Relaxed structures: Sr2Pd

In Sr2Pd, every Sr atom was replaced by Ba, Hf or Bi. Each began in the structure of Sr2Pd, and the atoms and the lattice relaxed within its symmetry.

Sr2Pd (I4/mmm), relaxed in AM05 (VASP):
{"group": "I4/mmm", "cell": {"a": 3.776, "c": 14.167}, "sites": [["Pd", "2a", 0, 0, 0], ["Sr", "4e", 0, 0, 0.3753]]}

Sr2Pd (I4/mmm), relaxed in r2SCAN-L (VASP):
{"group": "I4/mmm", "cell": {"a": 3.828, "c": 14.264}, "sites": [["Pd", "2a", 0, 0, 0], ["Sr", "4e", 0, 0, 0.3746]]}

Sr2Pd (I4/mmm), relaxed in LAK (VASP):
{"group": "I4/mmm", "cell": {"a": 3.89, "c": 14.493}, "sites": [["Pd", "2a", 0, 0, 0], ["Sr", "4e", 0, 0, 0.374]]}

Ba2Pd (I4/mmm), relaxed in PBEsol (our DFT code):
{"group": "I4/mmm", "cell": {"a": 3.87, "c": 14.927}, "sites": [["Ba", "4e", 0, 0, 0.3791], ["Pd", "2a", 0, 0, 0]]}

Ba2Pd (I4/mmm), relaxed in AM05 (VASP):
{"group": "I4/mmm", "cell": {"a": 3.893, "c": 15.057}, "sites": [["Ba", "4e", 0, 0, 0.3794], ["Pd", "2a", 0, 0, 0]]}

Ba2Pd (I4/mmm), relaxed in r2SCAN-L (VASP):
{"group": "I4/mmm", "cell": {"a": 3.973, "c": 15.328}, "sites": [["Ba", "4e", 0, 0, 0.3793], ["Pd", "2a", 0, 0, 0]]}

Ba2Pd (I4/mmm), relaxed in LAK (VASP):
{"group": "I4/mmm", "cell": {"a": 4.074, "c": 15.735}, "sites": [["Ba", "4e", 0, 0, 0.3783], ["Pd", "2a", 0, 0, 0]]}

Ba2Pd (I4/mmm), relaxed in HSE06 (our DFT code):
{"group": "I4/mmm", "cell": {"a": 3.989, "c": 15.436}, "sites": [["Ba", "4e", 0, 0, 0.3797], ["Pd", "2a", 0, 0, 0]]}

Hf2Pd (I4/mmm), relaxed in LAK (VASP):
{"group": "I4/mmm", "cell": {"a": 3.284, "c": 11.215}, "sites": [["Hf", "4e", 0, 0, 0.3406], ["Pd", "2a", 0, 0, 0]]}

Hf2Pd (I4/mmm), relaxed in HSE06 (our DFT code):
{"group": "I4/mmm", "cell": {"a": 3.276, "c": 10.896}, "sites": [["Hf", "4e", 0, 0, 0.3419], ["Pd", "2a", 0, 0, 0]]}

Bi2Pd (I4/mmm), relaxed in r2SCAN (our DFT code):
{"group": "I4/mmm", "cell": {"a": 3.388, "c": 13.179}, "sites": [["Bi", "4e", 0, 0, 0.3669], ["Pd", "2a", 0, 0, 0]]}

Bi2Pd (I4/mmm), relaxed in LAK (VASP):
{"group": "I4/mmm", "cell": {"a": 3.487, "c": 13.807}, "sites": [["Bi", "4e", 0, 0, 0.3697], ["Pd", "2a", 0, 0, 0]]}

Bi2Pd (I4/mmm), relaxed in HSE06 (our DFT code):
{"group": "I4/mmm", "cell": {"a": 3.372, "c": 13.021}, "sites": [["Bi", "4e", 0, 0, 0.3647], ["Pd", "2a", 0, 0, 0]]}

Ba2Pd (I4/mmm), held on the lattice of Sr2Pd, relaxed in r2SCAN (our DFT code):
{"group": "I4/mmm", "cell": {"a": 3.808, "c": 14.372}, "sites": [["Ba", "4e", 0, 0, 0.3753], ["Pd", "2a", 0, 0, 0]]}

Ba2Pd (I4/mmm), held on the lattice of Sr2Pd, relaxed in PBEsol (our DFT code):
{"group": "I4/mmm", "cell": {"a": 3.749, "c": 14.076}, "sites": [["Ba", "4e", 0, 0, 0.374], ["Pd", "2a", 0, 0, 0]]}

Ba2Pd (I4/mmm), held on the lattice of Sr2Pd, relaxed in r2SCAN-L (VASP):
{"group": "I4/mmm", "cell": {"a": 3.828, "c": 14.264}, "sites": [["Ba", "4e", 0, 0, 0.374], ["Pd", "2a", 0, 0, 0]]}

Ba2Pd (I4/mmm), held on the lattice of Sr2Pd, relaxed in LAK (VASP):
{"group": "I4/mmm", "cell": {"a": 3.89, "c": 14.494}, "sites": [["Ba", "4e", 0, 0, 0.3732], ["Pd", "2a", 0, 0, 0]]}

Ba2Pd (I4/mmm), held on the lattice of Sr2Pd, relaxed in HSE06 (our DFT code):
{"group": "I4/mmm", "cell": {"a": 3.854, "c": 14.418}, "sites": [["Ba", "4e", 0, 0, 0.3748], ["Pd", "2a", 0, 0, 0]]}
